Crystal record: Sc4CSb2 (I4/mmm)

The starting structure is a calculated one from the Open Quantum Materials Database.

Structure relaxed by r2SCAN in our DFT code. Relaxed separately: the hybrid HSE06 (our DFT code), PBEsol (our DFT code) and the machine-learned potential PET-OMat-S.

Computing times, on virtual CPUs of a shared AMD EPYC server
Method | k-points | One run
r2SCAN (our DFT code) | 8×8×8 | 49 s on 1 CPU
r2SCAN (GPAW) | 8×8×8 | not given
PBEsol (our DFT code) | 8×8×8 | 29 s on 1 CPU
OFR2 (VASP) | 8×8×8 | not given
r2SCAN+SOC (our DFT code) | 8×8×8 | 65 s on 2 CPUs
HSE06 (our DFT code) | 8×8×8 | 53 s on 8 CPUs
HSEsol (our DFT code) | 8×8×8 | 44 s on 8 CPUs
PET-OMat-S | n/a | under 1 s on 1 CPU
One run is the wall time to compute the 7-atom cell from scratch, at fixed geometry with those k-points, plus any analysis of its bands, orbitals and charges, which differs between methods.

The formation energy's elemental references include diamond-cubic C. HSE06 tends to make a metal's bands too wide and its moments too large, so a GGA is often nearer to measurement. The density of states is a broadened average over interpolated bands, and can be 20% or more from the value at the Fermi level itself.

The crystal is tetragonal (I4/mmm). Its primitive cell in POSCAR format:
Sc4CSb2
1.0
0 -4.4515 0
-4.4515 0 0
2.2257 -2.2257 -7.3966
C Sc Sb
1 4 2
Direct
0 0 0
0.5 0 0
0 0.5 0
0.1533 0.8467 0.6934
0.8467 0.1533 0.3066
0.3553 0.6447 0.2894
0.6447 0.3553 0.7106

Formation energy (eV/atom): r2SCAN gives −1.029, HSE06 gives −0.994, PBEsol gives −0.921, PET-OMat-S gives −0.863
Volume per atom (Å³): r2SCAN gives 20.94, HSE06 gives 20.78, PBEsol gives 20.27, PET-OMat-S gives 21.10
Bulk modulus (GPa): r2SCAN gives 84, HSE06 gives 85, PBEsol gives 86, PET-OMat-S gives 78
Density of states at E_F (states/eV per atom): r2SCAN gives 0.88, HSE06 gives 0.73, PBEsol gives 0.89
Shear modulus (GPa): r2SCAN gives 48, HSE06 gives 46, PBEsol gives 44, PET-OMat-S gives 36
Debye temperature from elasticity (K): r2SCAN gives 375, HSE06 gives 368, PBEsol gives 359, PET-OMat-S gives 326
Highest phonon at Γ (cm⁻¹): HSE06 gives 554, PBEsol gives 568, PET-OMat-S gives 531

It has no band gap in r2SCAN, and the states at the Fermi level are mainly Sc d. It has none in HSE06 or HSEsol either.

At 0 K, PBEsol finds no imaginary vibration at the zone centre.